Relaxed structures: P3N5

In P3N5, one N atom in 20 (site 2 of 3) was replaced by As or Se. All runs used one cell of 32 atoms, in which the atoms and the lattice relaxed.

P3N5 (C2/c), relaxed in r2SCAN+D3(BJ):
{"group": "C2/c", "cell": {"a": 8.11, "b": 5.842, "c": 9.159, "beta": 115.84}, "sites": [["N", "4a", 0, 0, 0], ["N", "8f", 0.134, 0.3595, 0.1938], ["N", "8f", 0.1443, 0.3568, 0.9009], ["P", "4e", 0, 0.4809, 0.25], ["P", "8f", 0.1347, 0.2037, 0.0558]]}

P3N5 (C2/c), relaxed in PBE0:
{"group": "C2/c", "cell": {"a": 8.121, "b": 5.863, "c": 9.169, "beta": 115.67}, "sites": [["N", "4a", 0, 0, 0], ["N", "8f", 0.1298, 0.3617, 0.19], ["N", "8f", 0.1449, 0.3543, 0.8997], ["P", "4e", 0, 0.4834, 0.25], ["P", "8f", 0.1339, 0.204, 0.0548]]}

As substituting for N (site 2 of 3) in P3N5 (C2/c), 1 in 20, relaxed in HSE06:
32
Lattice="0.0304 5.8413 -0.0149 -8.2322 -0.0419 -0.0672 0.1265 -2.9414 8.3894" pbc="T T T"
P -4.12 3.058 -0.006
N -1.162 1.217 0.193
N -5.287 3.961 0.497
N -3.548 2.095 1.236
N -7.771 4.948 1.195
P -1.854 1.801 1.481
P -6.11 4.763 1.55
N -5.652 0.34 2.021
N -1.096 2.932 2.254
As -2.625 -0.088 2.434
P -4.422 1.212 2.461
P -0.082 4.049 2.647
N -6.665 3.706 2.811
N -4.701 2.192 3.66
N -0.444 -1.046 4.024
P -6.034 2.863 4.157
P -1.791 -0.326 4.438
N -7.264 2.077 4.72
N -3.055 -0.916 5.102
N -1.302 0.888 5.438
N -5.462 3.869 5.377
P -7.93 1.203 5.827
P -3.903 -1.827 5.995
N -7.117 0.017 6.427
N -3.202 2.685 6.422
P -6.247 -1.223 6.743
P -2.109 1.639 6.759
N -0.517 2.098 7.128
N -4.651 -0.897 7.218
N -6.777 -2.324 7.721
N -2.609 0.641 7.856
P 0.081 -2.781 8.341

As substituting for N (site 2 of 3) in P3N5 (C2/c), 1 in 20, relaxed in PBEsol:
32
Lattice="0.0301 5.8354 -0.0128 -8.2675 -0.0412 -0.0514 0.1111 -2.9353 8.4001" pbc="T T T"
P -4.131 3.065 0.004
N -1.164 1.24 0.177
N -5.302 3.982 0.498
N -7.814 4.938 1.21
N -3.565 2.093 1.252
P -1.866 1.79 1.488
P -6.141 4.768 1.563
N -5.705 0.364 2.056
N -1.128 2.926 2.297
As -2.643 -0.139 2.403
P -4.436 1.204 2.486
P -0.085 4.041 2.663
N -6.692 3.687 2.818
N -4.697 2.197 3.696
N -0.422 -1.038 4.053
P -6.059 2.853 4.171
P -1.804 -0.33 4.428
N -7.308 2.065 4.716
N -3.085 -0.909 5.098
N -1.328 0.898 5.43
N -5.506 3.874 5.393
P -7.981 1.207 5.841
P -3.937 -1.817 6.005
N -7.181 0.022 6.482
N -3.259 2.672 6.451
P -6.291 -1.22 6.772
P -2.135 1.64 6.769
N -0.538 2.119 7.123
N -4.684 -0.878 7.233
N -6.802 -2.336 7.761
N -2.608 0.634 7.889
P 0.064 -2.77 8.351

As substituting for N (site 2 of 3) in P3N5 (C2/c), 1 in 20, relaxed in r2SCAN:
32
Lattice="0.0278 5.8325 -0.0153 -8.2396 -0.0381 -0.059 0.1195 -2.9375 8.3892" pbc="T T T"
P -4.115 3.063 -0.001
N -1.156 1.231 0.191
N -5.274 3.982 0.498
N -3.552 2.092 1.242
N -7.784 4.929 1.188
P -1.856 1.784 1.49
P -6.118 4.763 1.552
N -5.689 0.361 2.039
N -1.108 2.908 2.292
As -2.647 -0.12 2.423
P -4.433 1.209 2.471
P -0.083 4.031 2.65
N -6.669 3.688 2.807
N -4.69 2.195 3.675
N -0.427 -1.034 4.025
P -6.036 2.859 4.16
P -1.792 -0.333 4.43
N -7.271 2.069 4.713
N -3.041 -0.931 5.119
N -1.317 0.899 5.419
N -5.479 3.882 5.373
P -7.948 1.212 5.826
P -3.915 -1.823 6.003
N -3.253 2.664 6.445
N -7.149 0.029 6.457
P -6.266 -1.21 6.751
P -2.127 1.638 6.756
N -0.534 2.117 7.109
N -4.664 -0.879 7.22
N -6.782 -2.324 7.725
N -2.599 0.632 7.863
P 0.074 -2.774 8.335

As substituting for N (site 2 of 3) in P3N5 (C2/c), 1 in 20, relaxed in r2SCAN+D3(BJ):
32
Lattice="0.0279 5.803 -0.0133 -8.2111 -0.0382 -0.0468 0.1069 -2.9199 8.3463" pbc="T T T"
P -4.093 3.055 0.008
N -1.147 1.243 0.188
N -5.24 3.991 0.495
N -7.766 4.894 1.186
N -3.545 2.081 1.25
P -1.854 1.768 1.492
P -6.101 4.746 1.548
N -5.694 0.374 2.052
N -1.115 2.882 2.314
As -2.649 -0.149 2.396
P -4.42 1.197 2.475
P -0.079 4.002 2.641
N -6.639 3.656 2.788
N -4.657 2.177 3.688
N -0.406 -1.017 4.008
P -6.012 2.84 4.145
P -1.786 -0.339 4.401
N -7.251 2.052 4.683
N -3.015 -0.955 5.1
N -5.475 3.88 5.346
N -1.333 0.909 5.376
P -7.939 1.215 5.799
P -3.917 -1.815 5.981
N -3.291 2.633 6.442
N -7.151 0.04 6.456
P -6.258 -1.193 6.727
P -2.137 1.632 6.723
N -0.551 2.131 7.057
N -4.657 -0.858 7.186
N -6.761 -2.313 7.699
N -2.579 0.622 7.838
P 0.06 -2.751 8.288

As substituting for N (site 2 of 3) in P3N5 (C2/c), 1 in 20, relaxed in PBE0:
32
Lattice="0.0304 5.8393 -0.0148 -8.2299 -0.0418 -0.0667 0.1259 -2.9402 8.3859" pbc="T T T"
P -4.119 3.058 -0.006
N -1.162 1.216 0.193
N -5.284 3.961 0.498
N -3.547 2.094 1.236
N -7.769 4.946 1.195
P -1.854 1.799 1.481
P -6.109 4.762 1.55
N -5.651 0.341 2.022
N -1.095 2.93 2.254
As -2.626 -0.089 2.432
P -4.421 1.212 2.461
P -0.081 4.046 2.646
N -6.663 3.705 2.81
N -4.699 2.191 3.66
N -0.444 -1.045 4.021
P -6.032 2.862 4.156
P -1.791 -0.326 4.435
N -7.262 2.076 4.718
N -3.054 -0.916 5.101
N -1.303 0.889 5.434
N -5.461 3.869 5.375
P -7.929 1.203 5.824
P -3.902 -1.825 5.994
N -7.116 0.017 6.425
N -3.202 2.685 6.42
P -6.246 -1.222 6.741
P -2.109 1.638 6.755
N -0.517 2.097 7.125
N -4.651 -0.896 7.216
N -6.776 -2.324 7.718
N -2.609 0.64 7.853
P 0.08 -2.78 8.337

Se substituting for N (site 2 of 3) in P3N5 (C2/c), 1 in 20, spin-polarized, relaxed in HSE06:
32
Lattice="0.0224 5.8439 0.0015 -8.2293 -0.0306 -0.0144 0.0769 -2.919 8.3521" pbc="T T T"
N -1.202 1.192 0.128
P -4.131 3.063 0.055
N -5.323 3.912 0.583
N -3.525 2.089 1.277
N -7.768 5.011 1.259
P -1.843 1.844 1.401
P -6.114 4.762 1.635
N -5.559 0.297 2.089
N -1.06 2.894 2.211
Se -2.4 -0.139 2.361
P -4.389 1.234 2.555
P -0.19 4.142 2.648
N -6.755 3.781 2.889
N -4.757 2.324 3.634
N -0.523 -1.208 4.161
P -6.107 2.911 4.18
P -1.823 -0.384 4.489
N -7.283 2.045 4.742
N -3.206 -0.8 5.04
N -1.355 0.881 5.424
N -5.54 3.898 5.422
P -7.969 1.218 5.862
P -3.966 -1.772 5.97
N -3.195 2.767 6.352
N -7.173 0.04 6.492
P -2.159 1.68 6.735
P -6.288 -1.194 6.773
N -0.56 2.113 7.097
N -4.689 -0.871 7.231
N -6.809 -2.29 7.757
N -2.688 0.721 7.861
P 0.039 -2.758 8.29

Se substituting for N (site 2 of 3) in P3N5 (C2/c), 1 in 20, spin-polarized, relaxed in PBEsol:
32
Lattice="0.0277 5.844 0.0057 -8.26 -0.038 0.0031 0.0567 -2.913 8.375" pbc="T T T"
N -1.212 1.204 0.108
P -4.136 3.067 0.068
N -5.336 3.921 0.592
N -3.537 2.079 1.291
N -7.801 5.002 1.272
P -1.848 1.835 1.408
P -6.141 4.763 1.653
N -5.609 0.312 2.124
N -1.072 2.874 2.255
Se -2.432 -0.184 2.356
P -4.403 1.227 2.577
P -0.205 4.148 2.667
N -6.784 3.769 2.906
N -4.752 2.339 3.658
N -0.51 -1.215 4.207
P -6.129 2.906 4.201
P -1.835 -0.391 4.505
N -7.312 2.025 4.75
N -3.241 -0.78 5.055
N -1.374 0.889 5.433
N -5.576 3.905 5.448
P -8.01 1.219 5.89
P -4 -1.764 5.989
N -3.243 2.755 6.38
N -7.231 0.043 6.562
P -6.329 -1.195 6.812
P -2.18 1.682 6.759
N -0.576 2.139 7.101
N -4.72 -0.858 7.259
N -6.833 -2.305 7.805
N -2.686 0.72 7.912
P 0.02 -2.746 8.307

Se substituting for N (site 2 of 3) in P3N5 (C2/c), 1 in 20, spin-polarized, relaxed in r2SCAN:
32
Lattice="0.0235 5.8344 0.003 -8.2345 -0.0322 -0.004 0.0658 -2.9121 8.3652" pbc="T T T"
N -1.2 1.196 0.12
P -4.121 3.066 0.062
N -5.306 3.921 0.6
N -3.52 2.078 1.28
N -7.777 4.986 1.251
P -1.838 1.816 1.414
P -6.124 4.757 1.645
N -5.6 0.319 2.11
N -1.053 2.842 2.257
Se -2.435 -0.182 2.365
P -4.405 1.235 2.561
P -0.207 4.124 2.661
N -6.764 3.77 2.899
N -4.743 2.341 3.638
N -0.52 -1.219 4.191
P -6.107 2.909 4.19
P -1.825 -0.391 4.505
N -7.273 2.023 4.745
N -3.216 -0.782 5.064
N -1.362 0.891 5.419
N -5.554 3.908 5.432
P -7.978 1.223 5.874
P -3.98 -1.759 5.985
N -3.228 2.756 6.366
N -7.202 0.05 6.542
P -2.171 1.684 6.741
P -6.306 -1.184 6.795
N -0.57 2.136 7.086
N -4.702 -0.855 7.249
N -6.813 -2.292 7.775
N -2.681 0.725 7.881
P 0.032 -2.75 8.294

Se substituting for N (site 2 of 3) in P3N5 (C2/c), 1 in 20, spin-polarized, relaxed in r2SCAN+D3(BJ):
32
Lattice="0.022 5.8047 0.007 -8.2109 -0.03 0.0069 0.0552 -2.8915 8.32" pbc="T T T"
N -1.197 1.204 0.108
P -4.104 3.062 0.072
N -5.281 3.928 0.603
N -3.513 2.068 1.285
N -7.768 4.956 1.259
P -1.836 1.795 1.41
P -6.113 4.743 1.649
N -5.608 0.336 2.125
Se -2.441 -0.213 2.333
N -1.052 2.802 2.275
P -4.392 1.229 2.565
P -0.208 4.089 2.653
N -6.743 3.741 2.887
N -4.71 2.339 3.645
N -0.512 -1.212 4.176
P -6.086 2.893 4.178
P -1.826 -0.39 4.471
N -7.247 1.996 4.716
N -3.219 -0.767 5.031
N -1.372 0.899 5.375
N -5.557 3.903 5.413
P -7.967 1.222 5.848
P -3.983 -1.737 5.956
N -3.245 2.746 6.345
N -7.209 0.056 6.544
P -2.176 1.685 6.702
P -6.299 -1.168 6.775
N -0.58 2.146 7.034
N -4.697 -0.831 7.216
N -6.792 -2.28 7.756
N -2.668 0.728 7.851
P 0.019 -2.726 8.246

Se substituting for N (site 2 of 3) in P3N5 (C2/c), 1 in 20, spin-polarized, relaxed in PBE0:
32
Lattice="0.02 5.8428 0.0016 -8.2304 -0.0272 -0.0149 0.0786 -2.9183 8.3414" pbc="T T T"
N -1.202 1.194 0.126
P -4.133 3.065 0.056
N -5.324 3.916 0.581
N -3.527 2.091 1.277
N -7.772 5.012 1.261
P -1.846 1.842 1.4
P -6.115 4.765 1.634
N -5.561 0.3 2.089
N -1.063 2.893 2.21
Se -2.4 -0.141 2.35
P -4.39 1.235 2.556
P -0.185 4.134 2.644
N -6.754 3.779 2.884
N -4.758 2.327 3.633
N -0.521 -1.202 4.149
P -6.108 2.912 4.176
P -1.824 -0.381 4.477
N -7.285 2.049 4.737
N -3.205 -0.799 5.031
N -1.355 0.882 5.413
N -5.542 3.901 5.416
P -7.971 1.219 5.854
P -3.966 -1.769 5.962
N -3.195 2.769 6.344
N -7.175 0.042 6.483
P -2.16 1.681 6.724
P -6.288 -1.191 6.766
N -0.561 2.111 7.088
N -4.689 -0.868 7.222
N -6.81 -2.287 7.749
N -2.688 0.723 7.85
P 0.039 -2.757 8.281
